Trigonal Au4In4SnBi from first principles

Au4In4SnBi was built from Au2In2Sb (P3m1; itself made from Au3In2 by substitution) by replacing Sb by Sn, then making a 1 + 1 superlattice of Sn and Bi (0001) planes (on the ordered crystal's own axes).

How was it computed?
r2SCAN: meta-GGA DFT (VASP), gave the structure
PBEsol: plane-wave DFT (VASP), relaxed for itself
SevenNet-l3i5: machine-learned potential, relaxed for itself

Computing times, on virtual CPUs of a shared Intel Xeon server
Method | k-points | One run
r2SCAN (VASP) | 9×9×3 | not given
r2SCAN (GPAW) | 9×9×3 | 3.1 min on 8 CPUs
PBEsol (VASP) | 9×9×3 | not given
TM (VASP) | 9×9×3 | not given
revTPSS (VASP) | 9×9×3 | not given
SevenNet-l3i5 | n/a | under 1 s on 1 CPU
One run is the wall time to compute the 10-atom cell from scratch, at fixed geometry with those k-points, plus any analysis of its bands, orbitals and charges, which differs between methods.

A machine-learned potential finds that this structure, once disturbed, distorts and gains at least 36 meV per atom. The density of states is a broadened average over interpolated bands, and can be 20% or more from the value at the Fermi level itself. The k-mesh alone can make changes of about 3% in the density of states, so its trend here is hardly resolved.

What does the calculation predict?
Property | r2SCAN | PBEsol | SevenNet-l3i5
Formation energy (eV/atom) | −0.053 | −0.043 | −0.074
Volume per atom (Å³) | 24.93 | 24.28 | 25.76
Density of states within 0.4 eV of E_F (states/eV per atom) | 0.42 | 0.42 | n/a

It has no band gap in r2SCAN.

What is known of its stability?
At 0 K, SevenNet-l3i5 finds almost no stiffness against one strain.

Where are the atoms?
The crystal is trigonal (P3m1). Its primitive cell in extended XYZ format, in Å:
10
Lattice="4.4685 0 0 -2.2343 3.8699 0 0 0 14.4186" pbc="T T T"
In 0 0 2.372
In 0 0 9.679
In 2.234 1.29 4.208
In 2.234 1.29 11.617
Bi 0 0 6.045
Sn 0 0 13.335
Au 2.234 1.29 1.335
Au 2.234 1.29 8.717
Au 0 2.58 0.074
Au 0 2.58 7.502